Relaxed structures: C2H4N2O2

Hydrostatic pressure was applied to C2H4N2O2. The atoms and the lattice relaxed at each pressure.

C2H4N2O2 (P21/c), relaxed in HSE06+D3 (VASP):
{"group": "P2_1/c", "cell": {"a": 3.501, "b": 6.153, "c": 8.867, "beta": 112.34}, "sites": [["C", "4e", 0.1048, 0.72, 0.639], ["H", "4e", 0.0259, 0.1167, 0.3714], ["H", "4e", 0.2927, 0.1695, 0.0982], ["N", "4e", 0.0645, 0.1039, 0.9959], ["O", "4e", 0.3817, 0.6519, 0.7647]]}

C2H4N2O2 (P21/c), relaxed in rVV10 (our DFT code):
{"group": "P2_1/c", "cell": {"a": 3.439, "b": 6.152, "c": 8.949, "beta": 111.44}, "sites": [["C", "4e", 0.1044, 0.7209, 0.6401], ["H", "4e", 0.0246, 0.1135, 0.3691], ["H", "4e", 0.2935, 0.1727, 0.0978], ["N", "4e", 0.0648, 0.1058, 0.9956], ["O", "4e", 0.3797, 0.6481, 0.7647]]}

C2H4N2O2 (P21/c), at 1.5 GPa, relaxed in HSE06+D3 (VASP):
{"group": "P2_1/c", "cell": {"a": 3.365, "b": 6.024, "c": 8.686, "beta": 110.44}, "sites": [["C", "4e", 0.1027, 0.7239, 0.6398], ["H", "4e", 0.027, 0.1086, 0.3693], ["H", "4e", 0.2958, 0.1739, 0.0984], ["N", "4e", 0.065, 0.1064, 0.9959], ["O", "4e", 0.3791, 0.6517, 0.7657]]}

C2H4N2O2 (P21/c), at 1.5 GPa, relaxed in rVV10 (our DFT code):
{"group": "P2_1/c", "cell": {"a": 3.317, "b": 6.045, "c": 8.746, "beta": 109.4}, "sites": [["C", "4e", 0.1026, 0.7255, 0.64], ["H", "4e", 0.0254, 0.1053, 0.3685], ["H", "4e", 0.2964, 0.1755, 0.0986], ["N", "4e", 0.065, 0.1081, 0.996], ["O", "4e", 0.3771, 0.6499, 0.7651]]}

C2H4N2O2 (P21/c), at 1.5 GPa, relaxed in r2SCAN+D3(BJ) (our DFT code):
{"group": "P2_1/c", "cell": {"a": 3.294, "b": 6.042, "c": 8.632, "beta": 109.21}, "sites": [["C", "4e", 0.1051, 0.7252, 0.6386], ["H", "4e", 0.0227, 0.1065, 0.3706], ["H", "4e", 0.2953, 0.1728, 0.0999], ["N", "4e", 0.0648, 0.1071, 0.9968], ["O", "4e", 0.3807, 0.6516, 0.7633]]}

C2H4N2O2 (P21/c), at 3 GPa, relaxed in HSE06+D3 (VASP):
{"group": "P2_1/c", "cell": {"a": 3.274, "b": 5.934, "c": 8.578, "beta": 109.23}, "sites": [["C", "4e", 0.1002, 0.7272, 0.6396], ["H", "4e", 0.0298, 0.1024, 0.3688], ["H", "4e", 0.2992, 0.1763, 0.0992], ["N", "4e", 0.0661, 0.1081, 0.9962], ["O", "4e", 0.3772, 0.6527, 0.7658]]}

C2H4N2O2 (P21/c), at 3 GPa, relaxed in rVV10 (our DFT code):
{"group": "P2_1/c", "cell": {"a": 3.235, "b": 5.96, "c": 8.629, "beta": 108.1}, "sites": [["C", "4e", 0.101, 0.7294, 0.6393], ["H", "4e", 0.0263, 0.0985, 0.3691], ["H", "4e", 0.299, 0.1773, 0.0997], ["N", "4e", 0.0653, 0.1098, 0.9966], ["O", "4e", 0.3751, 0.6519, 0.7647]]}

C2H4N2O2 (P21/c), at 3 GPa, relaxed in r2SCAN+D3(BJ) (our DFT code):
{"group": "P2_1/c", "cell": {"a": 3.212, "b": 5.947, "c": 8.525, "beta": 107.99}, "sites": [["C", "4e", 0.1029, 0.7291, 0.6381], ["H", "4e", 0.0247, 0.0996, 0.3707], ["H", "4e", 0.2984, 0.175, 0.1009], ["N", "4e", 0.0655, 0.109, 0.9973], ["O", "4e", 0.3786, 0.6533, 0.7631]]}

C2H4N2O2 (P21/c), at 6 GPa, relaxed in HSE06+D3 (VASP):
{"group": "P2_1/c", "cell": {"a": 3.146, "b": 5.797, "c": 8.44, "beta": 107.54}, "sites": [["C", "4e", 0.0969, 0.7329, 0.6385], ["H", "4e", 0.033, 0.0921, 0.3694], ["H", "4e", 0.3045, 0.1794, 0.1012], ["N", "4e", 0.0675, 0.1108, 0.9972], ["O", "4e", 0.3747, 0.6551, 0.765]]}

C2H4N2O2 (P21/c), at 6 GPa, relaxed in rVV10 (our DFT code):
{"group": "P2_1/c", "cell": {"a": 3.125, "b": 5.818, "c": 8.487, "beta": 106.33}, "sites": [["C", "4e", 0.0983, 0.7363, 0.6373], ["H", "4e", 0.028, 0.0869, 0.3709], ["H", "4e", 0.3035, 0.1795, 0.102], ["N", "4e", 0.0661, 0.1127, 0.998], ["O", "4e", 0.3723, 0.6561, 0.763]]}

C2H4N2O2 (P21/c), at 6 GPa, relaxed in r2SCAN+D3(BJ) (our DFT code):
{"group": "P2_1/c", "cell": {"a": 3.101, "b": 5.795, "c": 8.398, "beta": 106.34}, "sites": [["C", "4e", 0.0996, 0.736, 0.6363], ["H", "4e", 0.0275, 0.0879, 0.3721], ["H", "4e", 0.3035, 0.1778, 0.1031], ["N", "4e", 0.0667, 0.1119, 0.9986], ["O", "4e", 0.3756, 0.6571, 0.7617]]}
